Relaxed structures: LaMn2B2

In LaMn2B2, a fraction x of the Mn atoms was replaced by Ti. Every composition used one cell of 10 atoms with 4 of these sites, and the atoms and the lattice relaxed.

LaMn2B2 (Fmmm), spin-polarized, relaxed in PBEsol (Quantum ESPRESSO):
{"group": "Fmmm", "cell": {"a": 5.201, "b": 5.202, "c": 10.226}, "sites": [["B", "8i", 0, 0, 0.3343], ["La", "4a", 0, 0, 0], ["Mn", "8f", 0.25, 0.25, 0.25]]}

LaTiMnB2 (F222), spin-polarized, relaxed in PBEsol (Quantum ESPRESSO):
{"group": "F222", "cell": {"a": 5.182, "b": 5.185, "c": 10.966}, "sites": [["B", "8g", 0, 0, 0.3598], ["La", "4a", 0, 0, 0], ["Mn", "4c", 0.25, 0.25, 0.25], ["Ti", "4d", 0.25, 0.25, 0.75]]}

LaTi2B2 (Fmmm), relaxed in PBEsol (Quantum ESPRESSO):
{"group": "Fmmm", "cell": {"a": 5.457, "b": 5.458, "c": 10.863}, "sites": [["B", "8i", 0, 0, 0.3644], ["La", "4a", 0, 0, 0], ["Ti", "8f", 0.25, 0.25, 0.25]]}
